Relaxed structures: TiVO4

A uniaxial stress strained TiVO4 along [010]. Positive strain is tensile. Indices refer to the conventional cell of the ordered crystal (P21/m). The atoms and the rest of the lattice relaxed, so that the only stress is the imposed one.

TiVO4 (P21/m), -1% uniaxial strain along [010], spin-polarized, relaxed in PBEsol (Quantum ESPRESSO):
{"group": "P2_1/m", "cell": {"a": 5.787, "b": 3.633, "c": 9.029, "beta": 91.52}, "sites": [["O", "2e", 0.0736, 0.75, 0.9234], ["O", "2e", 0.2492, 0.75, 0.2387], ["O", "2e", 0.2511, 0.25, 0.7258], ["O", "2e", 0.4534, 0.25, 0.422], ["Ti", "2e", 0.0098, 0.25, 0.8646], ["V", "2e", 0.4988, 0.75, 0.3675]]}

TiVO4 (P21/m), -2% uniaxial strain along [010], spin-polarized, relaxed in PBEsol (Quantum ESPRESSO):
{"group": "P2_1/m", "cell": {"a": 5.755, "b": 3.596, "c": 9.113, "beta": 91.54}, "sites": [["O", "2e", 0.0811, 0.75, 0.9256], ["O", "2e", 0.2478, 0.75, 0.2379], ["O", "2e", 0.2521, 0.25, 0.7253], ["O", "2e", 0.4465, 0.25, 0.4235], ["Ti", "2e", 0.0119, 0.25, 0.8649], ["V", "2e", 0.4971, 0.75, 0.3675]]}

TiVO4 (P21/m), -3% uniaxial strain along [010], spin-polarized, relaxed in PBEsol (Quantum ESPRESSO):
{"group": "P2_1/m", "cell": {"a": 5.725, "b": 3.559, "c": 9.193, "beta": 91.57}, "sites": [["O", "2e", 0.0882, 0.75, 0.9277], ["O", "2e", 0.2463, 0.75, 0.2372], ["O", "2e", 0.2534, 0.25, 0.725], ["O", "2e", 0.4397, 0.25, 0.4251], ["Ti", "2e", 0.0141, 0.25, 0.8653], ["V", "2e", 0.4953, 0.75, 0.3675]]}

TiVO4 (P21/m), -3% uniaxial strain along [010], other dimensions held, spin-polarized, relaxed in PBEsol (Quantum ESPRESSO):
{"group": "P2_1/m", "cell": {"a": 5.814, "b": 3.559, "c": 8.939, "beta": 91.45}, "sites": [["O", "2e", 0.0782, 0.75, 0.9223], ["O", "2e", 0.2313, 0.25, 0.7161], ["O", "2e", 0.2677, 0.75, 0.2297], ["O", "2e", 0.4497, 0.25, 0.421], ["Ti", "2e", 0, 0.25, 0.8625], ["V", "2e", 0.4909, 0.25, 0.6343]]}
